Relaxed structures: Au2In3Sn

One point defect at a time was put into Au2In3Sn: Au-on-In antisite (site 1 of 3); Sn-on-In antisite (site 2 of 3); Au vacancy (next to 7 In and 1 Sn). The perfect cell has 24 atoms. Its lattice was held, and the atoms relaxed.

A neutral Au-on-In antisite (site 1 of 3) in Au2In3Sn (R3m), 24-atom cell, relaxed in PBEsol (VASP):
{"group": "R3m", "cell": {"a": 9.279, "c": 22.847}, "sites": [["Au", "3a", 0, 0, 0.1254], ["Au", "3a", 0, 0, 0.5016], ["Au", "3a", 0, 0, 0.9973], ["Au", "9b", 0.0038, 0.5019, 0.4998], ["Au", "9b", 0.1677, 0.3354, 0.3339], ["In", "3a", 0, 0, 0.6241], ["In", "3a", 0, 0, 0.8743], ["In", "9b", 0.0019, 0.5009, 0.1265], ["In", "9b", 0.0107, 0.5053, 0.8729], ["In", "9b", 0.1675, 0.3351, 0.9566], ["Sn", "3a", 0, 0, 0.3759], ["Sn", "9b", 0.1718, 0.3437, 0.7107]]}

A neutral Sn-on-In antisite (site 2 of 3) in Au2In3Sn (R3m), 24-atom cell, relaxed in PBEsol (VASP):
{"group": "R3m", "cell": {"a": 9.279, "c": 22.847}, "sites": [["Au", "3a", 0, 0, 0.5001], ["Au", "3a", 0, 0, 0.999], ["Au", "9b", 0.0007, 0.5004, 0.9998], ["Au", "9b", 0.1667, 0.3334, 0.8337], ["In", "3a", 0, 0, 0.3753], ["In", "3a", 0, 0, 0.6267], ["In", "9b", 0, 0.5, 0.123], ["In", "9b", 0.0018, 0.5009, 0.3746], ["In", "9b", 0.1667, 0.3334, 0.9601], ["Sn", "3a", 0, 0, 0.1228], ["Sn", "3a", 0, 0, 0.875], ["Sn", "9b", 0.1678, 0.3356, 0.2092]]}

A neutral Au vacancy (next to 7 In and 1 Sn) in Au2In3Sn (R3m), 24-atom cell, relaxed in PBEsol (VASP):
{"group": "R3m", "cell": {"a": 9.279, "c": 22.847}, "sites": [["Au", "3a", 0, 0, 0.5006], ["Au", "9b", 0.0011, 0.5005, 0.9993], ["Au", "9b", 0.1669, 0.3338, 0.8336], ["In", "3a", 0, 0, 0.1162], ["In", "3a", 0, 0, 0.3744], ["In", "3a", 0, 0, 0.627], ["In", "9b", 0.0192, 0.5096, 0.6289], ["In", "9b", 0.1678, 0.3356, 0.4565], ["In", "9b", 0.172, 0.344, 0.7069], ["Sn", "3a", 0, 0, 0.88], ["Sn", "9b", 0.003, 0.5015, 0.8755]]}
